Crystal record: ScLuO3 (P3m1)

This crystal was built from LaYO3 (P3m1; itself made from La2O3 by substitution) by replacing Y by Lu, then replacing La by Sc.

Method
The geometry is from PBE (VASP, 520 eV cutoff) under symmetry constraints. Single-point runs followed with the hybrid PBEsol0 (VASP). Values from the machine-learned potential MACE-MPA-0 follow a separate relaxation.

Computing times, on virtual CPUs of a shared server
Method | k-points | One run
PBE (VASP) | 8×8×4 | 36 s on 1 CPU
PBEsol0 (VASP) | 4×4×3 | 15 min on 1 CPU
MACE-MPA-0 | n/a | under 1 s on 1 CPU
One run is the wall time to compute the 5-atom cell from scratch, at fixed geometry with those k-points, plus any analysis of its bands, orbitals and charges, which differs between methods.

The PBEsol0 k-mesh misses a band edge, which was reached by a step of 0.37 eV along the PBE bands. PBE (VASP): With the Lu_3 pseudopotential, Lu's bonds to O and F come out up to about 1% shorter than in all-electron runs with the same functional, and volumes up to 4% smaller.

Structure
The crystal is trigonal (P3m1). Its primitive cell in POSCAR format:
ScLuO3
1.0
3.4843 0 0
-1.7422 3.0175 0
0 0 5.7154
O Lu Sc
3 1 1
Direct
0 0 0.3402
0.6667 0.3333 0.6362
0.3333 0.6667 0.9955
0 0 0.7642
0.6667 0.3333 0.2638

Lu has 7 O at 2.14 to 2.42 Å; Sc has 7 O at 2.06 to 2.53 Å.

Properties
Band gap (eV): PBE gives 3.63, PBEsol0 gives 6.06
Formation energy (eV/atom): PBE gives −3.520, MACE-MPA-0 gives −3.672
Volume per atom (Å³): PBE gives 12.02, MACE-MPA-0 gives 12.00
Harmonic-mean electron mass (m_e): PBE gives 1.041
Harmonic-mean hole mass (m_e): PBE gives 0.80

In PBE the gap is indirect; the valence edge is mainly O p; the conduction edge is mainly Sc d.

Stability
At 0 K, MACE-MPA-0 finds almost no stiffness against one strain.